Relaxed structures: AgAlSe2

In AgAlSe2, one Se atom in 16 was replaced by Ge or Te. All runs used one cell of 32 atoms, in which the atoms and the lattice relaxed.

Ge substituting for Se in AgAlSe2 (I-42d), 1 in 16, relaxed in HSE06 (our DFT code):
32
Lattice="5.8947 -6.0979 -0.1272 -5.8947 -6.0979 0.1272 0.2392 6.0979 -11.018" pbc="T T T"
Ag 6.01 0.03 -11.097
Al -2.613 -3.102 -10.908
Se 1.958 -1.443 -9.776
Se -1.447 1.506 -9.66
Se -3.985 -1.612 -9.647
Se -1.312 -4.494 -9.374
Al -2.743 -0.049 -8.338
Al 3.173 0.025 -8.312
Ag 0.205 3.098 -8.242
Ag 0.6 -2.898 -7.959
Ge 1.623 -4.985 -6.918
Se -1.313 -1.34 -6.891
Se 4.559 -1.34 -6.945
Se 1.623 1.245 -6.918
Ag 2.646 -2.898 -5.877
Ag -2.854 -3 -5.467
Al 0.073 0.025 -5.524
Al 0.095 -6.147 -5.371
Se 4.559 -4.494 -4.462
Se 1.337 -7.71 -4.062
Se 1.289 -1.443 -4.06
Se -1.202 -4.592 -4.049
Ag 3.131 -6.068 -2.867
Al -0.036 -9.2 -2.801
Al 0.076 -3.055 -2.733
Ag -2.86 -6.023 -2.568
Se 1.601 -4.392 -1.436
Se -1.444 -7.926 -1.345
Se -4.489 -4.392 -1.255
Se -1.444 -1.815 -1.345
Ag -0.028 -6.023 -0.123
Al -2.964 -3.055 0.043

Ge substituting for Se in AgAlSe2 (I-42d), 1 in 16, relaxed in PBEsol (our DFT code):
32
Lattice="5.7675 -6.0059 -0.1439 -5.7675 -6.0059 0.1439 0.2642 6.0059 -11.0438" pbc="T T T"
Ag 5.852 0.047 -11.139
Al -2.517 -3.07 -10.908
Se 1.887 -1.397 -9.816
Se -3.937 -1.59 -9.683
Se -1.339 1.496 -9.664
Se -1.182 -4.417 -9.351
Al -2.68 -0.043 -8.364
Al 3.143 0.012 -8.326
Ag 0.247 3.068 -8.252
Ag 0.645 -2.848 -7.998
Se 4.492 -1.388 -6.954
Ge 1.607 -4.893 -6.938
Se -1.278 -1.388 -6.923
Se 1.607 1.257 -6.938
Ag 2.569 -2.848 -5.878
Al 0.071 0.012 -5.551
Ag -2.801 -2.938 -5.481
Al 0.126 -6.049 -5.369
Se 4.396 -4.417 -4.525
Se -1.215 -4.51 -4.069
Se 1.327 -1.397 -4.06
Se 1.384 -7.596 -4.05
Ag 3.13 -5.959 -2.881
Al -0.037 -9.076 -2.824
Al 0.1 -3.011 -2.745
Ag -2.752 -5.903 -2.538
Se 1.592 -4.395 -1.449
Se -1.409 -7.784 -1.344
Se -1.409 -1.763 -1.344
Se -4.41 -4.395 -1.24
Ag -0.066 -5.903 -0.151
Al 2.85 -9.017 -0.088

Ge substituting for Se in AgAlSe2 (I-42d), 1 in 16, relaxed in r2SCAN (our DFT code):
32
Lattice="5.868 -6.0931 -0.1381 -5.868 -6.0931 0.1381 0.2594 6.0931 -10.9747" pbc="T T T"
Ag 5.945 0.049 -11.09
Al -2.589 -3.104 -10.854
Se 1.943 -1.433 -9.755
Se -3.965 -1.591 -9.63
Se -1.409 1.523 -9.594
Se -1.285 -4.487 -9.318
Al -2.717 -0.046 -8.304
Al 3.172 0.014 -8.283
Ag 0.258 3.129 -8.195
Ag 0.634 -2.931 -7.922
Ge 1.629 -4.999 -6.894
Se -1.289 -1.359 -6.874
Se 4.548 -1.359 -6.913
Se 1.629 1.239 -6.894
Ag 2.624 -2.931 -5.865
Ag -2.868 -2.964 -5.455
Al 0.086 0.014 -5.504
Al 0.107 -6.139 -5.345
Se 4.543 -4.487 -4.47
Se -1.201 -4.57 -4.056
Se 1.355 -7.684 -4.019
Se 1.315 -1.433 -4.032
Al -0.021 -9.197 -2.796
Ag 3.181 -6.044 -2.835
Al 0.092 -3.056 -2.733
Ag -2.792 -5.997 -2.529
Se 1.598 -4.412 -1.434
Se -1.435 -7.937 -1.337
Se -1.435 -1.835 -1.337
Se -4.467 -4.412 -1.241
Al 2.907 -9.149 -0.079
Ag -0.077 -5.997 -0.145

Ge substituting for Se in AgAlSe2 (I-42d), 1 in 16, relaxed in LDA (CP2K):
32
Lattice="5.7141 -5.9518 -0.1366 -5.7141 -5.9518 0.1366 0.2501 5.9518 -10.9843" pbc="T T T"
Ag 5.804 0.045 -11.072
Al -2.506 -3.034 -10.854
Se 1.851 -1.389 -9.749
Se -3.913 -1.573 -9.626
Se -1.339 1.486 -9.612
Se -1.177 -4.372 -9.31
Al -2.661 -0.044 -8.314
Al 3.105 0.016 -8.281
Ag 0.227 3.037 -8.208
Ag 0.626 -2.845 -7.948
Ge 1.585 -4.87 -6.899
Se -1.267 -1.375 -6.885
Se 4.437 -1.375 -6.913
Se 1.585 1.255 -6.899
Ag 2.544 -2.845 -5.851
Ag -2.771 -2.915 -5.454
Al 0.065 0.016 -5.518
Al 0.117 -5.995 -5.348
Se 4.347 -4.372 -4.489
Se -1.206 -4.466 -4.051
Se 1.369 -7.525 -4.036
Se 1.319 -1.389 -4.05
Ag 3.08 -5.907 -2.863
Al -0.038 -8.986 -2.808
Al 0.097 -2.98 -2.731
Ag -2.738 -5.854 -2.544
Se 1.572 -4.35 -1.435
Se -1.397 -7.701 -1.339
Se -1.397 -1.738 -1.339
Se -4.367 -4.35 -1.243
Al 2.823 -8.931 -0.083
Ag -0.057 -5.854 -0.134

Te substituting for Se in AgAlSe2 (I-42d), 1 in 16, relaxed in HSE06 (our DFT code):
32
Lattice="6.0506 -6.0248 -0.0188 -6.0506 -6.0248 0.0188 0.0353 6.0248 -11.0402" pbc="T T T"
Ag 0.033 6.004 -11.014
Se -1.737 -4.54 -9.676
Se -4.24 -1.531 -9.674
Se 1.804 -1.491 -9.704
Se -1.648 1.506 -9.698
Ag -0.04 -2.927 -8.392
Al -2.913 -0.028 -8.353
Al 3.042 0.002 -8.289
Ag 0.046 3.041 -8.274
Te 1.535 -4.642 -6.905
Se -1.479 -1.28 -6.893
Se 4.549 -1.28 -6.917
Se 1.535 1.267 -6.905
Ag -3.027 -2.984 -5.517
Al 0.027 0.002 -5.52
Al -0.068 -6.053 -5.438
Ag 3.109 -2.927 -5.417
Se 1.259 -7.556 -4.117
Se -1.333 -4.519 -4.093
Se 4.807 -4.54 -4.134
Se 1.265 -1.491 -4.105
Ag 3.037 -6.045 -2.796
Al -0.014 -3.015 -2.758
Al 0.018 -9.07 -2.729
Ag -3.036 -6.038 -2.694
Se -1.508 -7.799 -1.375
Se 1.518 -4.299 -1.431
Se -1.508 -1.741 -1.375
Se -4.534 -4.299 -1.319
Ag 0.02 -6.038 -0.057
Al -3.002 -3.015 0.008
Al 3.017 -3.045 -0.04

Te substituting for Se in AgAlSe2 (I-42d), 1 in 16, relaxed in PBEsol (our DFT code):
32
Lattice="5.9446 -5.9231 -0.0174 -5.9446 -5.9231 0.0174 0.0321 5.9231 -11.083" pbc="T T T"
Al -2.918 2.956 -11.073
Ag 0.026 5.893 -11.055
Se -1.655 -4.462 -9.716
Se -4.221 -1.511 -9.711
Se 1.722 -1.455 -9.748
Se -1.571 1.481 -9.73
Ag -0.042 -2.865 -8.435
Al -2.867 -0.032 -8.383
Al 2.99 0.005 -8.319
Ag 0.042 2.986 -8.307
Te 1.506 -4.514 -6.931
Se -1.459 -1.31 -6.915
Se 4.471 -1.31 -6.947
Se 1.506 1.299 -6.931
Al -0.066 -5.956 -5.462
Ag -2.974 -2.937 -5.538
Al 0.022 0.005 -5.543
Ag 3.054 -2.865 -5.427
Se 1.289 -7.434 -4.134
Se 4.668 -4.462 -4.147
Se -1.361 -4.442 -4.115
Se 1.291 -1.455 -4.114
Ag 2.986 -5.953 -2.807
Al -0.014 -2.967 -2.772
Al 0.019 -8.92 -2.737
Ag -2.977 -5.93 -2.701
Se -1.482 -7.617 -1.381
Se 1.495 -4.282 -1.444
Se -1.482 -1.665 -1.381
Se -4.459 -4.282 -1.318
Ag 0.012 -5.93 -0.061
Al 2.961 -2.997 -0.042

Te substituting for Se in AgAlSe2 (I-42d), 1 in 16, relaxed in r2SCAN (our DFT code):
32
Lattice="6.044 -6.0151 -0.0195 -6.044 -6.0151 0.0195 0.0367 6.0151 -10.993" pbc="T T T"
Ag 0.033 5.991 -10.963
Se 1.799 -1.484 -9.669
Se -1.635 1.504 -9.655
Se -1.729 -4.535 -9.637
Se -4.239 -1.53 -9.633
Ag -0.039 -2.918 -8.374
Al -2.907 -0.028 -8.316
Al 3.039 0.002 -8.253
Ag 0.049 3.041 -8.238
Te 1.534 -4.62 -6.875
Se -1.475 -1.287 -6.863
Se 4.543 -1.287 -6.888
Se 1.534 1.273 -6.875
Ag -3.025 -2.974 -5.493
Al 0.029 0.002 -5.498
Al -0.069 -6.043 -5.416
Ag 3.107 -2.918 -5.377
Se 1.263 -7.545 -4.099
Se -1.342 -4.512 -4.076
Se 4.797 -4.535 -4.114
Se 1.269 -1.484 -4.082
Ag 3.035 -6.039 -2.788
Al 0.02 -9.058 -2.715
Ag -3.029 -6.029 -2.676
Al -0.016 -3.011 -2.747
Se -1.506 -7.784 -1.369
Se 1.516 -4.301 -1.43
Se -1.506 -1.732 -1.369
Se -4.529 -4.301 -1.309
Ag 0.016 -6.029 -0.062
Al -2.997 -3.011 0.009
Al 3.011 -3.043 -0.043

Te substituting for Se in AgAlSe2 (I-42d), 1 in 16, relaxed in LDA (CP2K):
32
Lattice="5.8884 -5.8668 -0.0159 -5.8884 -5.8668 0.0159 0.0293 5.8668 -11.0319" pbc="T T T"
Ag 0.026 5.837 -11.008
Se -1.638 -4.42 -9.675
Se -4.189 -1.498 -9.666
Se 1.704 -1.439 -9.703
Se -1.558 1.464 -9.685
Ag -0.054 -2.824 -8.412
Al -2.846 -0.034 -8.341
Al 2.962 0.007 -8.279
Ag 0.038 2.953 -8.273
Te 1.49 -4.465 -6.899
Se -1.451 -1.3 -6.881
Se 4.432 -1.3 -6.917
Se 1.49 1.291 -6.899
Ag -2.945 -2.914 -5.509
Al 0.019 0.007 -5.519
Al -0.061 -5.9 -5.441
Ag 3.034 -2.824 -5.386
Se 1.281 -7.365 -4.116
Se -1.35 -4.403 -4.097
Se 4.618 -4.42 -4.123
Se 1.277 -1.439 -4.095
Ag 2.954 -5.897 -2.79
Al -0.015 -2.94 -2.759
Al 0.018 -8.835 -2.725
Ag -2.948 -5.877 -2.694
Se -1.468 -7.541 -1.375
Se 1.478 -4.245 -1.435
Se -1.468 -1.647 -1.375
Se -4.415 -4.245 -1.315
Ag 0.011 -5.877 -0.056
Al 2.933 -2.968 -0.041
Al -2.922 -2.94 0.009
